Cubic ScRuNiAl from first principles

ScRuNiAl was built from HfRuCoAl (F-43m) by replacing Co by Ni, then replacing Hf by Sc.

How was it computed?
Our DFT code relaxed the cell in PBEsol, with our DFT code's soft PAW datasets, plane waves to 420 eV, Gaussian smearing of 0.1 eV. A copy was also relaxed with the hybrid HSE06 (our DFT code) and the machine-learned potential PET-OMat-S.

Computing times, on virtual CPUs of a shared AMD EPYC server
Method | k-points | One run
PBEsol (our DFT code) | 11×11×11 | 15 s on 1 CPU
r2SCAN (our DFT code) | 11×11×11 | 23 s on 1 CPU
HSE06 (our DFT code) | 9×9×9 | 40 s on 4 CPUs
RPA@r2SCAN (VASP) | n/a | not given
PET-OMat-S | n/a | under 1 s on 1 CPU
One run is the wall time to compute the 4-atom cell from scratch, at fixed geometry with those k-points, plus any analysis of its bands, orbitals and charges, which differs between methods. The RPA's time for a cell covers about twenty starts of its program, on the primitive cell and several k-meshes, which count as one run.

The properties listed below are for a state with no moment on Ni. HSE06 tends to make a metal's bands too wide and its moments too large, so a GGA is often nearer to measurement. The density of states is a broadened average over interpolated bands, and can be 20% or more from the value at the Fermi level itself.

What does the calculation predict?
Property | Method and value
Formation energy (eV/atom) | PBEsol gives −0.632, HSE06 gives −0.782, PET-OMat-S gives −0.624
Volume per atom (Å³) | PBEsol gives 13.91, HSE06 gives 14.06, PET-OMat-S gives 14.41
Bulk modulus (GPa) | PBEsol gives 165, HSE06 gives 165, PET-OMat-S gives 152
Density of states at E_F (states/eV per atom) | PBEsol gives 0.27, HSE06 gives 0.13
Shear modulus (GPa) | PBEsol gives 83, HSE06 gives 99, PET-OMat-S gives 73
Debye temperature from elasticity (K) | PBEsol gives 478, HSE06 gives 521, PET-OMat-S gives 451

It has no band gap in PBEsol, and the states at the Fermi level are mainly Sc d, Ni d and Ru d. It has none in HSE06 either.

What is known of its stability?
At 0 K, PBEsol finds no imaginary vibration at the zone centre. The RPA's numerical error is about 5 meV per atom in a crystal with a clear gap and 15 in one without, or at times three times that, so it doesn't resolve smaller differences. Its formation energies count from magnetic elements whose own energies can be 0.1 to 0.2 eV per atom off. In RPA@r2SCAN (VASP), at the PBEsol geometry and so with some strain energy, this crystal's formation energy from the elements is −0.628 eV/atom.

Where are the atoms?
data_ScRuNiAl
_symmetry_space_group_name_H-M 'F-43m'
_symmetry_Int_Tables_number 216
_cell_length_a 6.061
_cell_length_b 6.061
_cell_length_c 6.061
_cell_angle_alpha 90
_cell_angle_beta 90
_cell_angle_gamma 90
loop_
_atom_site_label
_atom_site_fract_x
_atom_site_fract_y
_atom_site_fract_z
Al1 0 0 0.5
Ni1 0.25 0.25 0.25
Ru1 0.25 0.25 0.75
Sc1 0 0 0